Trigonal ZrSi3Ge4 from first principles

This crystal was derived from SnSi3Ge4 (P3m1; itself made from Ge by substitution) by replacing Sn by Zr.

We optimised the atoms and lattice with plane-wave PBEsol in VASP, keeping the symmetry. For comparison we relaxed it with the machine-learned potential SevenNet-0.

Computing times, on virtual CPUs of a shared server
Method | k-points | One run
PBEsol (VASP) | 9×9×1 | 2.8 min on 4 CPUs
SevenNet-0 | n/a | under 1 s on 1 CPU
One run is the wall time to compute the 16-atom cell from scratch, at fixed geometry with those k-points, plus any analysis of its bands, orbitals and charges, which differs between methods.

A machine-learned potential finds that this structure, once disturbed, distorts and gains at least 127 meV per atom.

Method | Formation energy (eV/atom) | Volume per atom (Å³)
PBEsol | 0.161 | 22.82
SevenNet-0 | 0.079 | 22.98

It has no band gap in PBEsol. The tight-binding model GFN1-xTB has no result, as it failed a test of convergence.

At 0 K, SevenNet-0 finds a vibration that is very soft or unstable. In PBEsol it is unstable against its elements.

data_ZrSi3Ge4
_symmetry_space_group_name_H-M 'P3m1'
_symmetry_Int_Tables_number 156
_cell_length_a 3.935
_cell_length_b 3.935
_cell_length_c 27.232
_cell_angle_alpha 90
_cell_angle_beta 90
_cell_angle_gamma 120
loop_
_atom_site_label
_atom_site_fract_x
_atom_site_fract_y
_atom_site_fract_z
Si1 0 0 0.4581
Si2 0.6667 0.3333 0.3399
Si3 0.3333 0.6667 0.0751
Si4 0 0 0.9575
Si5 0.3333 0.6667 0.6629
Si6 0.3333 0.6667 0.5758
Ge1 0 0 0.309
Ge2 0 0 0.0464
Ge3 0.3333 0.6667 0.1626
Ge4 0.6667 0.3333 0.4288
Ge5 0 0 0.6916
Ge6 0 0 0.7812
Ge7 0 0 0.5462
Ge8 0.6667 0.3333 0.9278
Zr1 0 0 0.2092
Zr2 0.6667 0.3333 0.828

Zr has 4 Ge at 2.60 to 2.72 Å.